Computed properties of InAlTe2 (Cm)

This crystal was modelled from InAlS2 (Cm) by replacing S by Te.

How was it computed?
The geometry is from rVV10 (our DFT code, 420 eV cutoff) under symmetry constraints. Single-point runs followed with G0W0@r2SCAN (VASP). Values from r2SCAN+rVV10 (our DFT code) follow a separate relaxation.

Computing times, on virtual CPUs of a shared AMD EPYC server
Method | k-points | One run
rVV10 (our DFT code) | 5×5×5 | 73 s on 1 CPU
r2SCAN+rVV10 (our DFT code) | 5×5×5 | 46 s on 1 CPU
MS1 (VASP) | 5×5×5 | not given
HSE06 (VASP) | 3×3×3 | not given
HISS (our DFT code) | 3×3×3 | 70 s on 1 CPU
G0W0@r2SCAN (VASP) | 2×2×2 | not given
evGW0@r2SCAN (VASP) | 2×2×2 | not given
One run is the wall time to compute the 8-atom cell from scratch, at fixed geometry with those k-points, plus any analysis of its bands, orbitals and charges, which differs between methods.

The G0W0@r2SCAN gap is rough, as its basis and k-mesh aren't fully converged. Spin-orbit coupling is left out of the properties listed below, though the crystal holds Te. The geometry comes from the rVV10 functional, which tends to make lattice constants too large, by up to about 3%.

What does the calculation predict?
Method | Band gap (eV) | Formation energy (eV/atom) | Volume per atom (Å³) | Bulk modulus (GPa)
rVV10 | 0.37 | −0.366 | 32.75 | 21
G0W0@r2SCAN | 1.05 | n/a | n/a | n/a
r2SCAN+rVV10 | 0.58 | −0.426 | 31.34 | n/a

In rVV10 the gap is direct; the valence edge is mainly Te p and In s; the conduction edge is mainly In p. The self-consistent evGW0@r2SCAN in the program VASP gives a band gap of 1.06 eV. Local-orbital LDA in the program CP2K disagrees on the band gap, giving 0.03 eV. The cohesive energies that follow leave out zero-point motion and spin-orbit coupling. Auxiliary-field quantum Monte Carlo (AFQMC, in our DFT code with VASP) gives a cohesive energy of 3.19 ± 0.09 eV/atom at the rVV10 geometry, while PBEsol gives 3.34, r2SCAN gives 3.08, Hartree-Fock gives 1.67 and the RPA on Hartree-Fock's orbitals gives 2.86.

What is known of its stability?
At 0 K, rVV10 finds no imaginary vibration at the zone centre, though local-orbital LDA in the program CP2K finds a vibration that is very soft or unstable.

Where are the atoms?
data_InAlTe2
_symmetry_space_group_name_H-M 'Cm'
_symmetry_Int_Tables_number 8
_cell_length_a 7.011
_cell_length_b 12.466
_cell_length_c 6.944
_cell_angle_alpha 90
_cell_angle_beta 120.3
_cell_angle_gamma 90
loop_
_atom_site_label
_atom_site_fract_x
_atom_site_fract_y
_atom_site_fract_z
Al1 0.3107 0 0.5694
Al2 0.5865 0 0.3116
Te1 0.224 0 0.8979
Te2 0.9012 0 0.21
Te3 0.0263 0.3343 0.5191
In1 0.0018 0.2177 0.0048